Relaxed structures: PtGe2

Films of PtGe2 were cut with (001), (010), (100) or (110) faces. Each has the bulk's composition, and bare surfaces. The in-plane lattice was held at the bulk's, and all atoms relaxed.

The (001) surface of PtGe2 (Pnnm), 11.7 Å film, relaxed in PBEsol (GPAW):
24
Lattice="5.7804 0 0 0 6.2044 0 0 0 23.2183" pbc="T T F"
Pt 2.89 3.102 6.609
Ge 1.934 0.88 6.697
Ge 3.847 5.325 6.697
Ge 4.817 2.287 7.861
Ge 0.964 3.918 7.861
Pt 0 0 8.001
Ge 1.937 0.803 9.491
Pt 2.89 3.102 9.457
Ge 3.843 5.402 9.491
Ge 4.83 2.294 10.802
Ge 0.951 3.911 10.802
Pt 0 0 10.91
Pt 2.89 3.102 12.309
Ge 1.94 0.808 12.416
Ge 3.841 5.396 12.416
Ge 4.827 2.3 13.727
Ge 0.953 3.905 13.727
Pt 0 0 13.761
Pt 2.89 3.102 15.218
Ge 1.926 0.815 15.357
Ge 3.854 5.389 15.357
Ge 4.824 2.222 16.521
Ge 0.957 3.982 16.521
Pt 0 0 16.609

The (100) surface of PtGe2 (Pnnm), 11.6 Å film, relaxed in PBEsol (GPAW):
12
Lattice="6.2044 0 0 0 2.9194 0 0 0 23.6034" pbc="T T F"
Ge 5.301 1.46 6.503
Pt 3.131 1.46 7.629
Ge 0.782 1.46 8.389
Ge 3.951 0 9.409
Pt 0.029 0 10.39
Ge 2.317 0 11.311
Ge 5.419 1.46 12.292
Pt 3.131 1.46 13.214
Ge 0.849 1.46 14.194
Ge 3.884 0 15.214
Pt 0.029 0 15.974
Ge 2.199 0 17.1

The (110) surface of PtGe2 (Pnnm), 12.7 Å film, relaxed in PBEsol (GPAW):
18
Lattice="2.9194 0 0 0 8.4798 0 0 0 25.3589" pbc="T T F"
Ge 1.46 6.306 7.116
Ge 0 2.153 7.777
Pt 1.46 0.184 8.446
Pt 0 4.525 8.45
Ge 0 6.849 9.458
Ge 1.46 3.803 10.388
Ge 1.46 1.328 10.707
Ge 0 6.741 11.915
Pt 0 0.601 12.679
Pt 1.46 4.841 12.679
Ge 0 2.941 13.443
Ge 1.46 8.354 14.652
Ge 1.46 5.879 14.971
Ge 0 2.832 15.901
Pt 1.46 1.018 16.913
Pt 0 5.156 16.909
Ge 0 7.529 17.582
Ge 1.46 3.376 18.242
